Relaxed structures: Ta3CN2

In Ta3CN2, one N atom in 16 (site 1 of 2) was replaced by H, O or S. All runs used one cell of 48 atoms, in which the atoms and the lattice relaxed.

H substituting for N (site 1 of 2) in Ta3CN2 (P-6m2), 1 in 16, relaxed in r2SCAN:
{"group": "P3m1", "cell": {"a": 5.942, "c": 17.307}, "sites": [["C", "1a", 0, 0, 0.0856], ["C", "1a", 0, 0, 0.9145], ["C", "3d", 0.0015, 0.5008, 0.9154], ["C", "3d", 0.5003, 0.0007, 0.0856], ["H", "1a", 0, 0, 0.7456], ["N", "1a", 0, 0, 0.2526], ["N", "1a", 0, 0, 0.417], ["N", "1a", 0, 0, 0.5829], ["N", "3d", 0.0002, 0.5001, 0.4172], ["N", "3d", 0.0002, 0.5001, 0.5825], ["N", "3d", 0.0003, 0.5001, 0.2527], ["N", "3d", 0.0031, 0.5015, 0.7466], ["Ta", "1c", "2/3", "1/3", 0.0015], ["Ta", "1c", "2/3", "1/3", 0.166], ["Ta", "1c", "2/3", "1/3", 0.3332], ["Ta", "1c", "2/3", "1/3", 0.4989], ["Ta", "1c", "2/3", "1/3", 0.6665], ["Ta", "1c", "2/3", "1/3", 0.8337], ["Ta", "3d", 0.1662, 0.3324, 0.4993], ["Ta", "3d", 0.1665, 0.3331, 0.0006], ["Ta", "3d", 0.1667, 0.3333, 0.1658], ["Ta", "3d", 0.1667, 0.3334, 0.3332], ["Ta", "3d", 0.1693, 0.3386, 0.8369], ["Ta", "3d", 0.1697, 0.3395, 0.665]]}

H substituting for N (site 1 of 2) in Ta3CN2 (P-6m2), 1 in 16, relaxed in PBEsol:
{"group": "P3m1", "cell": {"a": 5.912, "c": 17.222}, "sites": [["C", "1a", 0, 0, 0.0855], ["C", "1a", 0, 0, 0.9144], ["C", "3d", 0.002, 0.501, 0.9152], ["C", "3d", 0.5003, 0.0006, 0.0855], ["H", "1a", 0, 0, 0.7473], ["N", "1a", 0, 0, 0.2526], ["N", "1a", 0, 0, 0.4169], ["N", "1a", 0, 0, 0.5831], ["N", "3d", 0.0001, 0.5001, 0.5824], ["N", "3d", 0.0003, 0.5002, 0.4171], ["N", "3d", 0.0003, 0.5002, 0.2526], ["N", "3d", 0.0028, 0.5014, 0.7469], ["Ta", "1c", "2/3", "1/3", 0.0014], ["Ta", "1c", "2/3", "1/3", 0.1663], ["Ta", "1c", "2/3", "1/3", 0.3333], ["Ta", "1c", "2/3", "1/3", 0.499], ["Ta", "1c", "2/3", "1/3", 0.6663], ["Ta", "1c", "2/3", "1/3", 0.8332], ["Ta", "3d", 0.1662, 0.3325, 0.4995], ["Ta", "3d", 0.1664, 0.3328, 0.0004], ["Ta", "3d", 0.1667, 0.3334, 0.1662], ["Ta", "3d", 0.1667, 0.3334, 0.3332], ["Ta", "3d", 0.1688, 0.3376, 0.836], ["Ta", "3d", 0.1693, 0.3385, 0.6652]]}

O substituting for N (site 1 of 2) in Ta3CN2 (P-6m2), 1 in 16, relaxed in r2SCAN:
{"group": "P3m1", "cell": {"a": 5.94, "c": 17.287}, "sites": [["C", "1a", 0, 0, 0.0855], ["C", "1a", 0, 0, 0.9143], ["C", "3d", 0.0007, 0.5004, 0.915], ["C", "3d", 0.5001, 0.0003, 0.0855], ["N", "1a", 0, 0, 0.2527], ["N", "1a", 0, 0, 0.4171], ["N", "1a", 0, 0, 0.5831], ["N", "3d", 0.0001, 0.5, 0.2527], ["N", "3d", 0.0008, 0.5004, 0.747], ["N", "3d", 0.001, 0.5005, 0.5828], ["N", "3d", 0.5, 0, 0.4171], ["O", "1a", 0, 0, 0.7467], ["Ta", "1c", "2/3", "1/3", 0.0005], ["Ta", "1c", "2/3", "1/3", 0.1658], ["Ta", "1c", "2/3", "1/3", 0.3333], ["Ta", "1c", "2/3", "1/3", 0.4995], ["Ta", "1c", "2/3", "1/3", 0.6664], ["Ta", "1c", "2/3", "1/3", 0.8344], ["Ta", "3d", 0.1666, 0.3331, 0.4995], ["Ta", "3d", 0.1666, 0.3333, 0.0005], ["Ta", "3d", 0.1667, 0.3333, 0.3333], ["Ta", "3d", "1/6", 0.3333, 0.1657], ["Ta", "3d", 0.1686, 0.3372, 0.6654], ["Ta", "3d", 0.1687, 0.3374, 0.8358]]}

O substituting for N (site 1 of 2) in Ta3CN2 (P-6m2), 1 in 16, relaxed in PBEsol:
{"group": "P3m1", "cell": {"a": 5.911, "c": 17.204}, "sites": [["C", "1a", 0, 0, 0.0855], ["C", "1a", 0, 0, 0.9143], ["C", "3d", 0.0009, 0.5004, 0.915], ["C", "3d", 0.5001, 0.0003, 0.0855], ["N", "1a", 0, 0, 0.2527], ["N", "1a", 0, 0, 0.417], ["N", "1a", 0, 0, 0.5831], ["N", "3d", 0.0001, 0.5, 0.2527], ["N", "3d", 0.0009, 0.5004, 0.7471], ["N", "3d", 0.001, 0.5005, 0.5828], ["N", "3d", 0.5, 0, 0.417], ["O", "1a", 0, 0, 0.7467], ["Ta", "1c", "2/3", "1/3", 0.0005], ["Ta", "1c", "2/3", "1/3", 0.1662], ["Ta", "1c", "2/3", "1/3", 0.3334], ["Ta", "1c", "2/3", "1/3", 0.4996], ["Ta", "1c", "2/3", "1/3", 0.6663], ["Ta", "1c", "2/3", "1/3", 0.834], ["Ta", "3d", 0.1666, 0.3331, 0.4996], ["Ta", "3d", 0.1666, 0.3333, 0.0004], ["Ta", "3d", 0.1667, 0.3333, 0.3333], ["Ta", "3d", 0.1667, 0.3333, 0.1661], ["Ta", "3d", 0.1685, 0.337, 0.6654], ["Ta", "3d", 0.1685, 0.3371, 0.8353]]}

S substituting for N (site 1 of 2) in Ta3CN2 (P-6m2), 1 in 16, relaxed in r2SCAN:
{"group": "P3m1", "cell": {"a": 5.975, "c": 17.384}, "sites": [["C", "1a", 0, 0, 0.0868], ["C", "1a", 0, 0, 0.9179], ["C", "3d", 0.5001, 0.0002, 0.0868], ["C", "3d", 0.5022, 0.0045, 0.9176], ["N", "1a", 0, 0, 0.2528], ["N", "1a", 0, 0, 0.4157], ["N", "1a", 0, 0, 0.5793], ["N", "3d", 0.0016, 0.5008, 0.7458], ["N", "3d", 0.5, 0.0001, 0.2528], ["N", "3d", 0.5003, 0.0005, 0.4159], ["N", "3d", 0.5011, 0.0022, 0.5801], ["S", "1a", 0, 0, 0.7493], ["Ta", "1c", "2/3", "1/3", 0.0018], ["Ta", "1c", "2/3", "1/3", 0.1663], ["Ta", "1c", "2/3", "1/3", 0.3327], ["Ta", "1c", "2/3", "1/3", 0.4981], ["Ta", "1c", "2/3", "1/3", 0.6658], ["Ta", "1c", "2/3", "1/3", 0.8349], ["Ta", "3d", 0.1661, 0.3322, 0.4977], ["Ta", "3d", 0.1661, 0.3323, 0.0025], ["Ta", "3d", 0.1667, 0.3334, 0.3327], ["Ta", "3d", 0.1667, 0.3335, 0.1664], ["Ta", "3d", 0.1729, 0.3458, 0.839], ["Ta", "3d", 0.1734, 0.3467, 0.6622]]}

S substituting for N (site 1 of 2) in Ta3CN2 (P-6m2), 1 in 16, relaxed in PBEsol:
{"group": "P3m1", "cell": {"a": 5.944, "c": 17.301}, "sites": [["C", "1a", 0, 0, 0.0868], ["C", "1a", 0, 0, 0.9176], ["C", "3d", 0.5001, 0.0001, 0.0868], ["C", "3d", 0.5022, 0.0044, 0.9176], ["N", "1a", 0, 0, 0.2527], ["N", "1a", 0, 0, 0.4157], ["N", "1a", 0, 0, 0.5796], ["N", "3d", 0.0016, 0.5008, 0.7461], ["N", "3d", 0.5001, 0.0002, 0.2527], ["N", "3d", 0.5002, 0.0005, 0.4158], ["N", "3d", 0.5012, 0.0025, 0.5801], ["S", "1a", 0, 0, 0.7493], ["Ta", "1c", "2/3", "1/3", 0.0019], ["Ta", "1c", "2/3", "1/3", 0.1667], ["Ta", "1c", "2/3", "1/3", 0.3328], ["Ta", "1c", "2/3", "1/3", 0.498], ["Ta", "1c", "2/3", "1/3", 0.6657], ["Ta", "1c", "2/3", "1/3", 0.8346], ["Ta", "3d", 0.1662, 0.3323, 0.4977], ["Ta", "3d", 0.1663, 0.3325, 0.0024], ["Ta", "3d", 0.1667, 0.3334, 0.3328], ["Ta", "3d", 0.1667, 0.3334, 0.1668], ["Ta", "3d", 0.1728, 0.3456, 0.8386], ["Ta", "3d", 0.1732, 0.3465, 0.6622]]}
